Relaxed structures: CoAgCu2Al6

Films of CoAgCu2Al6 with (11-20) faces were cut to different thicknesses. Each has the bulk's composition, and bare surfaces. Indices refer to the conventional cell of the ordered crystal (P3m1). The in-plane lattice was held at the bulk's, and all atoms relaxed.

The (11-20) surface of CoAgCu2Al6 (P3m1), 4.1 Å film, relaxed in PBEsol (VASP):
20
Lattice="10.017 0 0 0 7.1677 0 0 0 15.0691" pbc="T T F"
Ag 0.746 3.606 6.272
Al 5.141 5.815 6.443
Al 9.864 6.079 6.398
Cu 4.278 1.173 6.524
Cu 9.286 1.3 6.511
Al 1.773 1.151 6.55
Al 3.353 3.501 6.56
Al 8.146 3.608 6.577
Al 6.78 1.322 6.655
Co 5.725 3.504 6.759
Co 5.725 7.088 8.31
Al 6.78 4.906 8.414
Al 8.146 0.024 8.492
Al 1.773 4.735 8.519
Cu 4.278 4.757 8.545
Al 3.353 7.085 8.509
Al 5.141 2.231 8.626
Cu 9.286 4.884 8.558
Al 9.864 2.496 8.671
Ag 0.746 0.022 8.797

The (11-20) surface of CoAgCu2Al6 (P3m1), 6.2 Å film, relaxed in PBEsol (VASP):
30
Lattice="10.017 0 0 0 7.1677 0 0 0 17.1383" pbc="T T F"
Al 9.742 6.039 6.304
Ag 0.721 3.594 6.392
Al 8.096 3.651 6.433
Al 1.819 1.189 6.466
Cu 9.278 1.244 6.496
Al 3.376 3.523 6.513
Al 5.325 5.893 6.54
Cu 4.314 1.172 6.593
Co 5.727 3.549 6.645
Al 6.781 1.314 6.687
Al 5.153 2.379 8.569
Al 9.693 2.443 8.569
Al 1.811 4.712 8.569
Al 6.758 4.683 8.569
Cu 4.267 4.786 8.569
Cu 9.278 4.858 8.569
Ag 0.764 7.13 8.569
Al 3.345 7.137 8.569
Co 5.736 7.124 8.569
Al 8.116 7.094 8.569
Cu 4.314 1.172 10.545
Al 6.781 1.314 10.452
Co 5.727 3.549 10.493
Cu 9.278 1.244 10.643
Al 3.376 3.523 10.625
Al 5.325 5.893 10.598
Al 1.819 1.189 10.672
Ag 0.721 3.594 10.747
Al 8.096 3.651 10.705
Al 9.742 6.039 10.835

The (11-20) surface of CoAgCu2Al6 (P3m1), 8.3 Å film, relaxed in PBEsol (VASP):
40
Lattice="10.017 0 0 0 7.1677 0 0 0 19.2074" pbc="T T F"
Ag 0.722 3.582 6.322
Al 9.86 6.047 6.315
Cu 9.273 1.226 6.432
Al 8.073 3.728 6.418
Al 1.8 1.166 6.484
Al 3.396 3.513 6.481
Cu 4.313 1.202 6.636
Al 5.333 5.855 6.57
Al 6.775 1.367 6.658
Co 5.727 3.542 6.697
Al 1.825 4.757 8.42
Al 9.637 2.419 8.465
Al 3.338 7.135 8.545
Al 8.103 7.101 8.451
Co 5.727 7.152 8.532
Cu 4.268 4.75 8.619
Al 6.755 4.689 8.627
Cu 9.26 4.846 8.575
Al 5.246 2.383 8.658
Ag 0.755 7.164 8.683
Ag 0.755 3.58 10.525
Al 5.246 5.966 10.55
Al 6.755 1.105 10.58
Cu 4.268 1.166 10.588
Cu 9.26 1.262 10.633
Al 3.338 3.551 10.663
Co 5.727 3.568 10.675
Al 9.637 6.003 10.742
Al 1.825 1.173 10.787
Al 8.103 3.517 10.756
Al 6.775 4.951 12.549
Co 5.727 7.126 12.511
Al 5.333 2.271 12.637
Cu 4.313 4.786 12.572
Al 1.8 4.749 12.724
Al 3.396 7.097 12.726
Al 8.073 0.144 12.789
Cu 9.273 4.81 12.776
Al 9.86 2.463 12.892
Ag 0.722 7.166 12.885
